Trigonal FeCoZn from first principles

This crystal was built from FeCoAl (P3m1) by replacing Al by In, then replacing In by Zn.

Structure relaxed by PBEsol in the program VASP. Also run on that structure: r2SCAN (GPAW). Relaxed separately: the machine-learned potential PET-OMat-S.

Computing times, on virtual CPUs of a shared Intel Xeon server
Method | k-points | One run
PBEsol (VASP) | 11×11×7 | not given
r2SCAN (GPAW) | 11×11×7 | 8.2 min on 8 CPUs
PET-OMat-S | n/a | under 1 s on 1 CPU
PBEsol+DMFT (w2dynamics) | 14×14×10 | not given
One run is the wall time to compute the 6-atom cell from scratch, at fixed geometry with those k-points, plus any analysis of its bands, orbitals and charges, which differs between methods. DMFT's k-points and times are for primitive cells, which can have fewer atoms, and one run covers its bands and all the iterations of its loop.

A machine-learned potential finds that this structure, once disturbed, distorts and gains at least 6 meV per atom. The density of states is a broadened average over interpolated bands, and can be 20% or more from the value at the Fermi level itself. Bulk FeCoZn was computed with parallel spins. At its relaxed geometry under PBEsol, the lower of two antiparallel starts ends about 20 meV per magnetic atom higher, and no other order was tried.

The crystal is trigonal (P3m1). Its primitive cell in JSON:
{"lattice_angstrom": [[3.9868, 0.0, 0.0], [-1.9934, 3.4527, 0.0], [0.0, 0.0, 4.9296]], "species": ["Zn", "Zn", "Fe", "Fe", "Co", "Co"], "fractional": [[0.3333, 0.6667, 0.6716], [0.6667, 0.3333, 0.3316], [0.0, 0.0, 0.9871], [0.3333, 0.6667, 0.1674], [0.0, 0.0, 0.4857], [0.6667, 0.3333, 0.8387]]}

Formation energy (eV/atom): PBEsol gives 0.027, PET-OMat-S gives 0.033
Spin moment per atom (μB): PBEsol gives 1.09, r2SCAN gives 1.34
Volume per atom (Å³): PBEsol gives 11.31, PET-OMat-S gives 11.90
Density of states at E_F (states/eV per atom): PBEsol gives 0.97, r2SCAN gives 0.78

It has no band gap in PBEsol, and the states at the Fermi level are mainly Co d and Fe d. Dynamical mean-field theory (PBEsol+DMFT in w2dynamics; U = 7.3 eV and J = 0.88 eV on Co d; U = 6.6 eV and J = 0.82 eV on Fe d) describes the paramagnet at 600 K. Such results depend on U and J. The paramagnet is a metal whose carriers scatter off the localised d electrons of Fe, so no mass enhancement is given. It has unscreened d moments of up to 2.3 μB.

At 0 K, PET-OMat-S finds almost no stiffness against one strain. In PBEsol it is unstable against its elements.